Relaxed structures: YSc3Al2N6

One point defect at a time was put into YSc3Al2N6: N vacancy (site 5 of 6); Sc vacancy (site 2 of 3); Y vacancy. The perfect cell has 48 atoms. Its lattice was held, and the atoms relaxed.

YSc3Al2N6 (P3m1), relaxed in r2SCAN (VASP):
{"group": "P3m1", "cell": {"a": 3.142, "c": 15.3}, "sites": [["Al", "1a", 0, 0, 0.4958], ["Al", "1b", "1/3", "2/3", 0.1776], ["N", "1a", 0, 0, 0.2512], ["N", "1a", 0, 0, 0.7406], ["N", "1b", "1/3", "2/3", 0.4226], ["N", "1b", "1/3", "2/3", 0.9119], ["N", "1c", "2/3", "1/3", 0.1051], ["N", "1c", "2/3", "1/3", 0.5693], ["Sc", "1b", "1/3", "2/3", 0.6546], ["Sc", "1c", "2/3", "1/3", 0.3367], ["Sc", "1c", "2/3", "1/3", 0.826], ["Y", "1a", 0, 0, 0.0086]]}

A neutral N vacancy (site 5 of 6) in YSc3Al2N6 (P3m1), 48-atom cell, relaxed in r2SCAN (VASP):
{"group": "P3m1", "cell": {"a": 6.284, "c": 15.3}, "sites": [["Al", "1a", 0, 0, 0.4958], ["Al", "1c", "2/3", "1/3", 0.1772], ["Al", "3d", 0.1665, 0.3329, 0.1771], ["Al", "3d", 0.502, 0.004, 0.4942], ["N", "1a", 0, 0, 0.2523], ["N", "1b", "1/3", "2/3", 0.1064], ["N", "1b", "1/3", "2/3", 0.5705], ["N", "1c", "2/3", "1/3", 0.4241], ["N", "1c", "2/3", "1/3", 0.9104], ["N", "3d", 0.166, 0.3319, 0.9105], ["N", "3d", 0.1671, 0.3341, 0.4234], ["N", "3d", 0.331, 0.1655, 0.5697], ["N", "3d", 0.3333, 0.1666, 0.1065], ["N", "3d", 0.5001, 0.0001, 0.7395], ["N", "3d", 0.5001, 0.0003, 0.2522], ["Sc", "1b", "1/3", "2/3", 0.3363], ["Sc", "1b", "1/3", "2/3", 0.8257], ["Sc", "1c", "2/3", "1/3", 0.657], ["Sc", "3d", 0.1708, 0.3416, 0.6515], ["Sc", "3d", 0.3325, 0.1663, 0.3357], ["Sc", "3d", 0.3405, 0.1703, 0.8293], ["Y", "1a", 0, 0, 0.0075], ["Y", "3d", 0.001, 0.5005, 0.0091]]}

A neutral N vacancy (site 5 of 6) in YSc3Al2N6 (P3m1), 48-atom cell, relaxed in PBE (Quantum ESPRESSO):
{"group": "P3m1", "cell": {"a": 6.311, "c": 15.326}, "sites": [["Al", "1a", 0, 0, 0.4961], ["Al", "1c", "2/3", "1/3", 0.177], ["Al", "3d", 0.1665, 0.3329, 0.1769], ["Al", "3d", 0.5021, 0.0042, 0.4943], ["N", "1a", 0, 0, 0.253], ["N", "1b", "1/3", "2/3", 0.1058], ["N", "1b", "1/3", "2/3", 0.5716], ["N", "1c", "2/3", "1/3", 0.4237], ["N", "1c", "2/3", "1/3", 0.9098], ["N", "3d", 0.1659, 0.3319, 0.9101], ["N", "3d", 0.1671, 0.3342, 0.4231], ["N", "3d", 0.3308, 0.1654, 0.5707], ["N", "3d", 0.3332, 0.1666, 0.1059], ["N", "3d", 0.5001, 0.0002, 0.7396], ["N", "3d", 0.5002, 0.0003, 0.2528], ["Sc", "1b", "1/3", "2/3", 0.3363], ["Sc", "1b", "1/3", "2/3", 0.8255], ["Sc", "1c", "2/3", "1/3", 0.6576], ["Sc", "3d", 0.171, 0.342, 0.6517], ["Sc", "3d", 0.3325, 0.1662, 0.3356], ["Sc", "3d", 0.3409, 0.1704, 0.8292], ["Y", "1a", 0, 0, 0.0069], ["Y", "3d", 0.001, 0.5005, 0.0087]]}

A neutral Sc vacancy (site 2 of 3) in YSc3Al2N6 (P3m1), 48-atom cell, spin-polarized, relaxed in r2SCAN (VASP):
{"group": "P3m1", "cell": {"a": 6.284, "c": 15.3}, "sites": [["Al", "1a", 0, 0, 0.1776], ["Al", "1b", "1/3", "2/3", 0.494], ["Al", "3d", 0.3177, 0.1588, 0.5015], ["Al", "3d", 0.5005, 0.001, 0.1779], ["N", "1a", 0, 0, 0.4226], ["N", "1a", 0, 0, 0.9106], ["N", "1b", "1/3", "2/3", 0.2511], ["N", "1b", "1/3", "2/3", 0.7387], ["N", "1c", "2/3", "1/3", 0.1054], ["N", "1c", "2/3", "1/3", 0.5691], ["N", "3d", 0.0012, 0.5006, 0.913], ["N", "3d", 0.0027, 0.5013, 0.421], ["N", "3d", 0.1665, 0.3329, 0.1058], ["N", "3d", 0.1713, 0.3427, 0.5633], ["N", "3d", 0.3337, 0.1669, 0.2515], ["N", "3d", 0.3496, 0.1748, 0.7446], ["Sc", "1c", "2/3", "1/3", 0.3411], ["Sc", "1c", "2/3", "1/3", 0.8283], ["Sc", "3d", 0.1641, 0.3282, 0.8217], ["Sc", "3d", 0.1666, 0.3331, 0.3371], ["Sc", "3d", 0.5007, 0.0014, 0.6545], ["Y", "1b", "1/3", "2/3", 0.0069], ["Y", "3d", 0.3325, 0.1663, 0.0078]]}

A neutral Sc vacancy (site 2 of 3) in YSc3Al2N6 (P3m1), 48-atom cell, spin-polarized, relaxed in PBE (Quantum ESPRESSO) (doubtful):
{"group": "P3m1", "cell": {"a": 6.311, "c": 15.326}, "sites": [["Al", "1a", 0, 0, 0.178], ["Al", "1b", "1/3", "2/3", 0.4949], ["Al", "3d", 0.3169, 0.1584, 0.5021], ["Al", "3d", 0.5006, 0.0013, 0.1781], ["N", "1a", 0, 0, 0.4223], ["N", "1a", 0, 0, 0.91], ["N", "1b", "1/3", "2/3", 0.2516], ["N", "1b", "1/3", "2/3", 0.739], ["N", "1c", "2/3", "1/3", 0.1046], ["N", "1c", "2/3", "1/3", 0.5701], ["N", "3d", 0.0015, 0.5007, 0.9126], ["N", "3d", 0.0022, 0.5011, 0.42], ["N", "3d", 0.1665, 0.3329, 0.1049], ["N", "3d", 0.1721, 0.3443, 0.5642], ["N", "3d", 0.3335, 0.1667, 0.2518], ["N", "3d", 0.3501, 0.175, 0.7449], ["Sc", "1c", "2/3", "1/3", 0.3418], ["Sc", "1c", "2/3", "1/3", 0.8278], ["Sc", "3d", 0.1639, 0.3278, 0.8213], ["Sc", "3d", 0.1668, 0.3335, 0.3375], ["Sc", "3d", 0.5006, 0.0011, 0.6546], ["Y", "1b", "1/3", "2/3", 0.0068], ["Y", "3d", 0.3325, 0.1663, 0.0074]]}

A neutral Y vacancy in YSc3Al2N6 (P3m1), 48-atom cell, spin-polarized, relaxed in r2SCAN (VASP):
{"group": "P3m1", "cell": {"a": 6.284, "c": 15.3}, "sites": [["Al", "1a", 0, 0, 0.4955], ["Al", "1c", "2/3", "1/3", 0.1804], ["Al", "3d", 0.0012, 0.5006, 0.4953], ["Al", "3d", 0.1598, 0.3197, 0.1729], ["N", "1a", 0, 0, 0.2529], ["N", "1a", 0, 0, 0.7402], ["N", "1b", "1/3", "2/3", 0.1056], ["N", "1b", "1/3", "2/3", 0.5686], ["N", "1c", "2/3", "1/3", 0.4235], ["N", "1c", "2/3", "1/3", 0.9124], ["N", "3d", 0.1668, 0.3336, 0.4232], ["N", "3d", 0.1729, 0.3458, 0.9065], ["N", "3d", 0.3327, 0.1663, 0.5687], ["N", "3d", 0.3379, 0.169, 0.111], ["N", "3d", 0.5008, 0.0016, 0.7383], ["N", "3d", 0.5011, 0.0023, 0.2538], ["Sc", "1b", "1/3", "2/3", 0.333], ["Sc", "1b", "1/3", "2/3", 0.8249], ["Sc", "1c", "2/3", "1/3", 0.6558], ["Sc", "3d", 0.1663, 0.3326, 0.6551], ["Sc", "3d", 0.3285, 0.1643, 0.8299], ["Sc", "3d", 0.3331, 0.1666, 0.3365], ["Y", "3d", 0.0008, 0.5004, 0.0086]]}

A neutral Y vacancy in YSc3Al2N6 (P3m1), 48-atom cell, spin-polarized, relaxed in PBE (Quantum ESPRESSO):
{"group": "P3m1", "cell": {"a": 6.311, "c": 15.326}, "sites": [["Al", "1a", 0, 0, 0.4956], ["Al", "1c", "2/3", "1/3", 0.1797], ["Al", "3d", 0.0012, 0.5006, 0.4955], ["Al", "3d", 0.1597, 0.3194, 0.1726], ["N", "1a", 0, 0, 0.2534], ["N", "1a", 0, 0, 0.7404], ["N", "1b", "1/3", "2/3", 0.1048], ["N", "1b", "1/3", "2/3", 0.5697], ["N", "1c", "2/3", "1/3", 0.4232], ["N", "1c", "2/3", "1/3", 0.912], ["N", "3d", 0.1667, 0.3334, 0.4229], ["N", "3d", 0.1728, 0.3457, 0.9059], ["N", "3d", 0.3327, 0.1664, 0.5697], ["N", "3d", 0.3389, 0.1694, 0.1102], ["N", "3d", 0.5008, 0.0017, 0.7384], ["N", "3d", 0.5008, 0.0017, 0.2546], ["Sc", "1b", "1/3", "2/3", 0.3329], ["Sc", "1b", "1/3", "2/3", 0.825], ["Sc", "1c", "2/3", "1/3", 0.6563], ["Sc", "3d", 0.1663, 0.3327, 0.6555], ["Sc", "3d", 0.3283, 0.1642, 0.8297], ["Sc", "3d", 0.3334, 0.1667, 0.3363], ["Y", "3d", 0.0007, 0.5003, 0.0083]]}
